Relaxed structures: HfC

Films of HfC with (110) faces were cut to different thicknesses. Each has the bulk's composition, and bare surfaces. The in-plane lattice was held at the bulk's, and all atoms relaxed.

The (110) surface of HfC (F-43m), 10.6 Å film, relaxed in PBEsol (VASP):
12
Lattice="4.9948 0 0 0 3.5319 0 0 0 21.8288" pbc="T T F"
Hf 3.751 0 6.561
C 2.616 1.766 6.628
C 4.965 0 8.253
Hf 1.249 1.766 8.252
Hf 3.699 0 10.024
C 2.451 1.766 10.053
C 4.948 0 11.776
Hf 1.201 1.766 11.805
Hf 3.747 0 13.577
C 2.467 1.766 13.576
C 0.119 0 15.2
Hf 1.254 1.766 15.267

The (110) surface of HfC (F-43m), 14.1 Å film, relaxed in PBEsol (VASP):
16
Lattice="4.9948 0 0 0 3.5319 0 0 0 25.3603" pbc="T T F"
Hf 3.77 0 6.56
C 2.635 1.766 6.627
Hf 1.266 1.766 8.25
C 4.981 0 8.253
Hf 3.713 0 10.024
C 2.466 1.766 10.05
C 4.943 0 11.793
Hf 1.199 1.766 11.799
Hf 3.697 0 13.561
C 2.446 1.766 13.568
C 4.964 0 15.31
Hf 1.216 1.766 15.336
Hf 3.763 0 17.111
C 2.483 1.766 17.107
C 0.138 0 18.733
Hf 1.272 1.766 18.801
